Crystal record: CaHf2O5 (Cmcm)

This crystal was built from CaTi2O5 (Cmcm) by replacing Ti by Hf.

We optimised the atoms and lattice with plane-wave r2SCAN in VASP, keeping the symmetry. We then ran the hybrid HSE06 (VASP) on the result. For comparison we relaxed it with LDA (VASP) and the machine-learned potential SevenNet-l3i5.

Computing times, on virtual CPUs of a shared server
Method | k-points | One run
r2SCAN (VASP) | 7×7×2 | not given
r2SCAN (GPAW) | 7×7×2 | 24 min on 8 CPUs
LDA (VASP) | 7×7×2 | not given
mBJ (VASP) | 7×7×2 | not given
HSE06 (VASP) | 4×4×1 | not given
SevenNet-l3i5 | n/a | 1.3 s on 1 CPU
One run is the wall time to compute the 16-atom cell from scratch, at fixed geometry with those k-points, plus any analysis of its bands, orbitals and charges, which differs between methods.

An atom moved by 1.1 Å as the cell relaxed, so its bonds may not be those that it was built with.

data_CaHf2O5
_symmetry_space_group_name_H-M 'Cmcm'
_symmetry_Int_Tables_number 63
_cell_length_a 3.944
_cell_length_b 10.694
_cell_length_c 10.911
_cell_angle_alpha 90
_cell_angle_beta 90
_cell_angle_gamma 90
loop_
_atom_site_label
_atom_site_fract_x
_atom_site_fract_y
_atom_site_fract_z
O1 0 0.1956 0.75
O2 0 0.3078 0.0572
O3 0 0.0461 0.1054
Ca1 0 0.1919 0.25
Hf1 0 0.1331 0.5644

Ca has 6 O at 2.22 to 2.44 Å; Hf has 6 O at 1.97 to 2.29 Å.

Property | Method and value
Band gap (eV) | r2SCAN gives 5.39, HSE06 gives 6.46, LDA gives 4.71
Formation energy (eV/atom) | r2SCAN gives −3.760, LDA gives −3.834, SevenNet-l3i5 gives −3.441
Volume per atom (Å³) | r2SCAN gives 14.38, LDA gives 13.91, SevenNet-l3i5 gives 14.72
Bulk modulus (GPa) | SevenNet-l3i5 gives 146
Harmonic-mean electron mass (m_e) | r2SCAN gives 0.796, LDA gives 2.028

In r2SCAN the gap is direct; the valence edge is mainly O p; the conduction edge is mainly Hf d.

At 0 K, SevenNet-l3i5 finds no imaginary vibration in a supercell of 64 atoms.